NiCu7 (Fm-3m)

The starting structure is that of Cu (Fm-3m), with 1/8 of the Cu replaced by Ni in one ordered arrangement.

How was it computed?
We optimised the atoms and lattice with plane-wave PBEsol in VASP, keeping the symmetry. For comparison we relaxed it with the machine-learned potential PET-OMat-S.

Computing times, on virtual CPUs of a shared server
Method | k-points | One run
PBEsol (VASP) | 10×10×10 | 2.4 min on 2 CPUs
PET-OMat-S | n/a | under 1 s on 1 CPU
One run is the wall time to compute the 8-atom cell from scratch, at fixed geometry with those k-points, plus any analysis of its bands, orbitals and charges, which differs between methods.

The density of states is a broadened average over interpolated bands, and can be 20% or more from the value at the Fermi level itself. The properties listed below are for a state with no moment on Ni. The k-mesh alone can make changes of about 3% in the density of states, so its trend here is hardly resolved.

Where are the atoms?
The crystal is cubic (Fm-3m). Its primitive cell in extended XYZ format, in Å:
8
Lattice="-2.5108 -2.5108 3.5508 -2.5108 2.5108 3.5508 -5.0216 0 0" pbc="T T T"
Ni -5.022 0 3.551
Cu 0 0 0
Cu -2.511 0 0
Cu -1.255 1.255 1.775
Cu -3.766 1.255 1.775
Cu -1.255 -1.255 1.775
Cu -3.766 -1.255 1.775
Cu -2.511 0 3.551

What is known of its stability?
At 0 K, PET-OMat-S finds no imaginary vibration in a supercell of 64 atoms.

What does the calculation predict?
Property | PBEsol | PET-OMat-S
Formation energy (eV/atom) | −0.003 | −0.001
Volume per atom (Å³) | 11.19 | 11.62
Bulk modulus (GPa) | n/a | 152
Density of states at E_F (states/eV per atom) | 0.32 | n/a

It has no band gap in PBEsol, and the states at the Fermi level are mainly Cu d and Ni d. The tight-binding model GFN1-xTB disagrees on the volume per atom, giving 13.65 Å³.